Computed properties of Cd2HgS2Se (P1)

Cd2HgS2Se was modelled from Hg3S2Se (C2; itself made from HgS by substitution) by replacing 66.7% of the Hg by Cd in an ordered pattern.

The geometry is from rVV10 (our DFT code, 420 eV cutoff). Single-point runs followed with the hybrid HISS+SOC (our DFT code). Values from the hybrid HSE06+D3(BJ) (our DFT code) follow a separate relaxation.

Computing times, on virtual CPUs of a shared AMD EPYC server
Method | k-points | One run
rVV10 (our DFT code) | 6×4×6 | 2.1 min on 2 CPUs
r2SCAN+D3(BJ) (our DFT code) | 6×4×6 | 90 s on 2 CPUs
HISS+SOC (our DFT code) | 3×2×3 | 6 min on 6 CPUs
HSE06+D3(BJ) (our DFT code) | 4×2×4 | 1.7 min on 2 CPUs
HSE06+D3(BJ) (VASP) | 3×2×3 | not given
One run is the wall time to compute the 12-atom cell from scratch, at fixed geometry with those k-points, plus any analysis of its bands, orbitals and charges, which differs between methods. Semilocal runs correct the energies, forces and stresses of HSE06+D3(BJ) (our DFT code) for a coarse k-mesh, and a single run's time leaves them out.

The formation energy's elemental references include the S8 molecule. HSE06+D3(BJ) (our DFT code): In tests on layered crystals, this functional made a layer's own lattice about 1% too small, and put the layers about 3% too close. HISS is a doubly range-separated hybrid on PBE, with exact exchange only at middle range. The HSE06+D3(BJ) k-mesh is coarse, which can put its gap about 0.05 eV off. The geometry comes from the rVV10 functional, which tends to make lattice constants too large, by up to about 3%.

The crystal is triclinic (P1). Its primitive cell in extended XYZ format, in Å:
12
Lattice="0.0148 4.1183 0.0413 -7.2562 -0.0256 0.0746 3.5261 -1.9511 9.7002" pbc="T T T"
S -5.551 3.205 3.399
S -1.879 1.185 3.232
S 1.872 1.178 6.487
S -1.745 -0.837 6.43
Se -3.6 3.93 0.091
Se -7.161 1.829 0.102
Hg 1.148 -0.59 8.063
Hg -3.678 -0.693 4.917
Cd -2.369 1.418 8.099
Cd -5.046 1.256 1.79
Cd -1.373 3.318 1.732
Cd -0.056 1.648 4.913

Band gap (eV): rVV10 gives 0.49, HSE06+D3(BJ) gives 1.43, HISS+SOC gives 1.59
Formation energy (eV/atom): rVV10 gives −0.449, HSE06+D3(BJ) gives −0.570
Volume per atom (Å³): rVV10 gives 24.30, HSE06+D3(BJ) gives 22.14
Bulk modulus (GPa): rVV10 gives 37

In rVV10 the gap is indirect; the valence edge is mainly Se p and S p.

At 0 K, rVV10 finds no imaginary vibration at the zone centre. Its rVV10 energy of mixing from Hg3S2Se and Cd3S2Se in the C2 structure is +11 meV/atom.